Relaxed structures: ZnS

A uniaxial stress strained ZnS along [0001]. Positive strain is tensile. The atoms and the rest of the lattice relaxed, so that the only stress is the imposed one.

ZnS (P63mc), -1% uniaxial strain along [0001], relaxed in r2SCAN (VASP):
{"group": "P6_3mc", "cell": {"a": 3.817, "c": 24.65}, "sites": [["S", "2a", 0, 0, 0.094], ["S", "2b", "1/3", "2/3", 0.2189], ["S", "2b", "1/3", "2/3", 0.4691], ["S", "2b", "1/3", "2/3", 0.8442], ["Zn", "2a", 0, 0, 0.4997], ["Zn", "2b", "1/3", "2/3", 0.1246], ["Zn", "2b", "1/3", "2/3", 0.3749], ["Zn", "2b", "1/3", "2/3", 0.7498]]}

ZnS (P63mc), +1% uniaxial strain along [0001], relaxed in r2SCAN (VASP):
{"group": "P6_3mc", "cell": {"a": 3.799, "c": 25.148}, "sites": [["S", "2a", 0, 0, 0.0934], ["S", "2b", "1/3", "2/3", 0.2183], ["S", "2b", "1/3", "2/3", 0.4685], ["S", "2b", "1/3", "2/3", 0.8436], ["Zn", "2a", 0, 0, 0.0003], ["Zn", "2b", "1/3", "2/3", 0.1252], ["Zn", "2b", "1/3", "2/3", 0.3754], ["Zn", "2b", "1/3", "2/3", 0.7503]]}

ZnS (P63mc), +2% uniaxial strain along [0001], relaxed in r2SCAN (VASP):
{"group": "P6_3mc", "cell": {"a": 3.791, "c": 25.397}, "sites": [["S", "2a", 0, 0, 0.0932], ["S", "2b", "1/3", "2/3", 0.2181], ["S", "2b", "1/3", "2/3", 0.4683], ["S", "2b", "1/3", "2/3", 0.8434], ["Zn", "2a", 0, 0, 0.0006], ["Zn", "2b", "1/3", "2/3", 0.1255], ["Zn", "2b", "1/3", "2/3", 0.3757], ["Zn", "2b", "1/3", "2/3", 0.7505]]}

ZnS (P63mc), +2% uniaxial strain along [0001], relaxed in PBE (VASP):
{"group": "P6_3mc", "cell": {"a": 3.832, "c": 25.679}, "sites": [["S", "2a", 0, 0, 0.0933], ["S", "2b", "1/3", "2/3", 0.2182], ["S", "2b", "1/3", "2/3", 0.4683], ["S", "2b", "1/3", "2/3", 0.8434], ["Zn", "2a", 0, 0, 0.0005], ["Zn", "2b", "1/3", "2/3", 0.1254], ["Zn", "2b", "1/3", "2/3", 0.3756], ["Zn", "2b", "1/3", "2/3", 0.7505]]}

ZnS (P63mc), +2% uniaxial strain along [0001], other dimensions held, relaxed in r2SCAN (VASP):
{"group": "P6_3mc", "cell": {"a": 3.809, "c": 25.397}, "sites": [["S", "2a", 0, 0, 0.0933], ["S", "2b", "1/3", "2/3", 0.2182], ["S", "2b", "1/3", "2/3", 0.4684], ["S", "2b", "1/3", "2/3", 0.8435], ["Zn", "2a", 0, 0, 0.0004], ["Zn", "2b", "1/3", "2/3", 0.1253], ["Zn", "2b", "1/3", "2/3", 0.3755], ["Zn", "2b", "1/3", "2/3", 0.7504]]}

ZnS (P63mc), +2% uniaxial strain along [0001], other dimensions held, relaxed in PBE (VASP):
{"group": "P6_3mc", "cell": {"a": 3.849, "c": 25.679}, "sites": [["S", "2a", 0, 0, 0.0934], ["S", "2b", "1/3", "2/3", 0.2183], ["S", "2b", "1/3", "2/3", 0.4684], ["S", "2b", "1/3", "2/3", 0.8435], ["Zn", "2a", 0, 0, 0.0004], ["Zn", "2b", "1/3", "2/3", 0.1253], ["Zn", "2b", "1/3", "2/3", 0.3755], ["Zn", "2b", "1/3", "2/3", 0.7504]]}
